Relaxed structures: HfSn2

Films of HfSn2 with (0001) faces were cut to different thicknesses. Each has the bulk's composition, and bare surfaces. The in-plane lattice was held at the bulk's, and all atoms relaxed.

HfSn2 (P6222), relaxed in PBEsol:
{"group": "P6_222", "cell": {"a": 5.467, "c": 7.581}, "sites": [["Hf", "3c", 0, 0.5, "2/3"], ["Sn", "6i", 0.1676, 0.3352, 0]]}

The (0001) surface of HfSn2 (P6222), 5.1 Å film, relaxed in PBEsol:
6
Lattice="5.4668 0 0 -2.7334 4.7344 0 0 0 15.5271" pbc="T T F"
Sn -0.127 1.505 6.375
Sn 2.86 3.229 6.375
Hf 2.733 0 6.855
Hf 1.367 2.367 8.672
Sn 4.227 0.862 9.152
Sn -1.493 3.872 9.152

The (0001) surface of HfSn2 (P6222), 7.6 Å film, relaxed in PBEsol:
9
Lattice="5.4668 0 0 -2.7334 4.7344 0 0 0 18.0541" pbc="T T F"
Sn 0.031 1.613 6.377
Sn 2.702 3.122 6.377
Hf 2.733 0 6.646
Sn 4.12 0.778 9.027
Hf 1.367 2.367 9.027
Sn -1.387 3.957 9.027
Hf -1.367 2.367 11.409
Sn 1.381 0.834 11.677
Sn 1.353 3.901 11.677

The (0001) surface of HfSn2 (P6222), 10.1 Å film, relaxed in PBEsol:
12
Lattice="5.4668 0 0 -2.7334 4.7344 0 0 0 20.5812" pbc="T T F"
Sn 0.058 1.628 6.376
Sn 2.675 3.106 6.376
Hf 2.733 0 6.63
Sn 4.105 0.803 9.017
Sn -1.372 3.932 9.017
Hf 1.367 2.367 9.051
Hf -1.367 2.367 11.53
Sn 1.362 0.803 11.564
Sn 1.372 3.932 11.564
Hf 2.733 0 13.951
Sn -0.058 1.628 14.205
Sn 2.792 3.106 14.205

The (0001) surface of HfSn2 (P6222), 12.6 Å film, relaxed in PBEsol:
15
Lattice="5.4668 0 0 -2.7334 4.7344 0 0 0 23.1083" pbc="T T F"
Sn 0.043 1.621 6.368
Sn 2.69 3.113 6.368
Hf 2.733 0 6.631
Sn 4.117 0.806 9.015
Hf 1.367 2.367 9.025
Sn -1.383 3.929 9.015
Sn 1.381 0.797 11.554
Hf -1.367 2.367 11.554
Sn 1.353 3.937 11.554
Hf 2.733 0 14.084
Sn -0.023 1.572 14.093
Sn 2.756 3.162 14.093
Hf 1.367 2.367 16.477
Sn 4.041 0.773 16.74
Sn -1.308 3.961 16.74
